Relaxed structures: Sn3Si2

Hydrostatic pressure was applied to Sn3Si2. The atoms and the lattice relaxed at each pressure.

Sn3Si2 (R-3m), relaxed in optPBE-vdW (VASP):
{"group": "R-3m", "cell": {"a": 4.386, "c": 53.887}, "sites": [["Si", "6c", 0, 0, 0.2738], ["Si", "6c", 0, 0, 0.478], ["Sn", "6c", 0, 0, 0.0753], ["Sn", "6c", 0, 0, 0.1289], ["Sn", "6c", 0, 0, 0.3226]]}

Sn3Si2 (R-3m), at 0.5 GPa, relaxed in r2SCAN (VASP):
{"group": "R-3m", "cell": {"a": 4.315, "c": 52.966}, "sites": [["Si", "6c", 0, 0, 0.2739], ["Si", "6c", 0, 0, 0.4779], ["Sn", "6c", 0, 0, 0.0752], ["Sn", "6c", 0, 0, 0.1288], ["Sn", "6c", 0, 0, 0.3227]]}

Sn3Si2 (R-3m), at 0.5 GPa, relaxed in PBEsol (VASP):
{"group": "R-3m", "cell": {"a": 4.3, "c": 52.788}, "sites": [["Si", "6c", 0, 0, 0.2738], ["Si", "6c", 0, 0, 0.4778], ["Sn", "6c", 0, 0, 0.0753], ["Sn", "6c", 0, 0, 0.1289], ["Sn", "6c", 0, 0, 0.3225]]}

Sn3Si2 (R-3m), at 0.5 GPa, relaxed in optPBE-vdW (VASP):
{"group": "R-3m", "cell": {"a": 4.371, "c": 53.703}, "sites": [["Si", "6c", 0, 0, 0.2738], ["Si", "6c", 0, 0, 0.478], ["Sn", "6c", 0, 0, 0.0753], ["Sn", "6c", 0, 0, 0.1289], ["Sn", "6c", 0, 0, 0.3225]]}

Sn3Si2 (R-3m), at 1 GPa, relaxed in r2SCAN (VASP):
{"group": "R-3m", "cell": {"a": 4.303, "c": 52.826}, "sites": [["Si", "6c", 0, 0, 0.2739], ["Si", "6c", 0, 0, 0.4779], ["Sn", "6c", 0, 0, 0.0752], ["Sn", "6c", 0, 0, 0.1288], ["Sn", "6c", 0, 0, 0.3227]]}

Sn3Si2 (R-3m), at 1 GPa, relaxed in PBEsol (VASP):
{"group": "R-3m", "cell": {"a": 4.287, "c": 52.641}, "sites": [["Si", "6c", 0, 0, 0.2737], ["Si", "6c", 0, 0, 0.4778], ["Sn", "6c", 0, 0, 0.0753], ["Sn", "6c", 0, 0, 0.1289], ["Sn", "6c", 0, 0, 0.3225]]}

Sn3Si2 (R-3m), at 1 GPa, relaxed in optPBE-vdW (VASP):
{"group": "R-3m", "cell": {"a": 4.357, "c": 53.528}, "sites": [["Si", "6c", 0, 0, 0.2738], ["Si", "6c", 0, 0, 0.478], ["Sn", "6c", 0, 0, 0.0753], ["Sn", "6c", 0, 0, 0.1289], ["Sn", "6c", 0, 0, 0.3225]]}

Sn3Si2 (R-3m), at 1.5 GPa, relaxed in r2SCAN (VASP):
{"group": "R-3m", "cell": {"a": 4.291, "c": 52.691}, "sites": [["Si", "6c", 0, 0, 0.2739], ["Si", "6c", 0, 0, 0.4778], ["Sn", "6c", 0, 0, 0.0752], ["Sn", "6c", 0, 0, 0.1288], ["Sn", "6c", 0, 0, 0.3226]]}

Sn3Si2 (R-3m), at 1.5 GPa, relaxed in PBEsol (VASP):
{"group": "R-3m", "cell": {"a": 4.276, "c": 52.5}, "sites": [["Si", "6c", 0, 0, 0.2737], ["Si", "6c", 0, 0, 0.4778], ["Sn", "6c", 0, 0, 0.0753], ["Sn", "6c", 0, 0, 0.1289], ["Sn", "6c", 0, 0, 0.3225]]}

Sn3Si2 (R-3m), at 1.5 GPa, relaxed in optPBE-vdW (VASP):
{"group": "R-3m", "cell": {"a": 4.343, "c": 53.362}, "sites": [["Si", "6c", 0, 0, 0.2737], ["Si", "6c", 0, 0, 0.4779], ["Sn", "6c", 0, 0, 0.0754], ["Sn", "6c", 0, 0, 0.1289], ["Sn", "6c", 0, 0, 0.3225]]}

Sn3Si2 (R-3m), at 2 GPa, relaxed in r2SCAN (VASP):
{"group": "R-3m", "cell": {"a": 4.28, "c": 52.567}, "sites": [["Si", "6c", 0, 0, 0.2739], ["Si", "6c", 0, 0, 0.4778], ["Sn", "6c", 0, 0, 0.0752], ["Sn", "6c", 0, 0, 0.1288], ["Sn", "6c", 0, 0, 0.3226]]}

Sn3Si2 (R-3m), at 2 GPa, relaxed in PBEsol (VASP):
{"group": "R-3m", "cell": {"a": 4.264, "c": 52.363}, "sites": [["Si", "6c", 0, 0, 0.2737], ["Si", "6c", 0, 0, 0.4778], ["Sn", "6c", 0, 0, 0.0754], ["Sn", "6c", 0, 0, 0.1289], ["Sn", "6c", 0, 0, 0.3225]]}

Sn3Si2 (R-3m), at 2 GPa, relaxed in optPBE-vdW (VASP):
{"group": "R-3m", "cell": {"a": 4.33, "c": 53.201}, "sites": [["Si", "6c", 0, 0, 0.2737], ["Si", "6c", 0, 0, 0.4779], ["Sn", "6c", 0, 0, 0.0754], ["Sn", "6c", 0, 0, 0.1289], ["Sn", "6c", 0, 0, 0.3225]]}
